Relaxed structures: Mo3Al2C

In Mo3Al2C, one Al atom in 8 was replaced by Ni or Tl. All runs used one cell of 24 atoms, in which the atoms and the lattice relaxed.

Ni substituting for Al in Mo3Al2C (P4132), 1 in 8, relaxed in r2SCAN (VASP):
{"group": "R3", "cell": {"a": 9.68, "c": 11.82}, "sites": [["Al", "3a", 0, 0, 0.6801], ["Al", "9b", 0.0652, 0.5967, 0.7679], ["Al", "9b", 0.1169, 0.739, 0.3075], ["C", "3a", 0, 0, 0.3774], ["C", "9b", 0.0045, 0.2495, 0.885], ["Mo", "9b", 0.0145, 0.4283, 0.3781], ["Mo", "9b", 0.0472, 0.1906, 0.4902], ["Mo", "9b", 0.168, 0.6763, 0.5372], ["Mo", "9b", 0.193, 0.0548, 0.2604], ["Ni", "3a", 0, 0, 0.0636]]}

Ni substituting for Al in Mo3Al2C (P4132), 1 in 8, relaxed in PBEsol (VASP):
{"group": "R3", "cell": {"a": 9.629, "c": 11.766}, "sites": [["Al", "3a", 0, 0, 0.6806], ["Al", "9b", 0.0645, 0.5954, 0.7677], ["Al", "9b", 0.1173, 0.7403, 0.3079], ["C", "3a", 0, 0, 0.3773], ["C", "9b", 0.004, 0.2497, 0.884], ["Mo", "9b", 0.0133, 0.4278, 0.3778], ["Mo", "9b", 0.0476, 0.1909, 0.4902], ["Mo", "9b", 0.1674, 0.675, 0.5381], ["Mo", "9b", 0.193, 0.0556, 0.2607], ["Ni", "3a", 0, 0, 0.063]]}

Tl substituting for Al in Mo3Al2C (P4132), 1 in 8, relaxed in r2SCAN (VASP):
{"group": "R3", "cell": {"a": 9.753, "c": 11.982}, "sites": [["Al", "3a", 0, 0, 0.6789], ["Al", "9b", 0.0387, 0.5894, 0.773], ["Al", "9b", 0.1193, 0.7398, 0.309], ["C", "3a", 0, 0, 0.3771], ["C", "9b", 0.0048, 0.25, 0.8829], ["Mo", "9b", 0.021, 0.4295, 0.3768], ["Mo", "9b", 0.0527, 0.1905, 0.4912], ["Mo", "9b", 0.1662, 0.6775, 0.53], ["Mo", "9b", 0.1966, 0.0614, 0.2646], ["Tl", "3a", 0, 0, 0.0611]]}

Tl substituting for Al in Mo3Al2C (P4132), 1 in 8, relaxed in PBEsol (VASP):
{"group": "R3", "cell": {"a": 9.703, "c": 11.92}, "sites": [["Al", "3a", 0, 0, 0.6794], ["Al", "9b", 0.0383, 0.5879, 0.7727], ["Al", "9b", 0.1196, 0.7409, 0.3093], ["C", "3a", 0, 0, 0.3768], ["C", "9b", 0.0041, 0.2503, 0.8825], ["Mo", "9b", 0.0198, 0.4284, 0.3768], ["Mo", "9b", 0.0542, 0.1911, 0.4907], ["Mo", "9b", 0.1654, 0.6762, 0.5309], ["Mo", "9b", 0.1965, 0.0621, 0.2648], ["Tl", "3a", 0, 0, 0.0608]]}
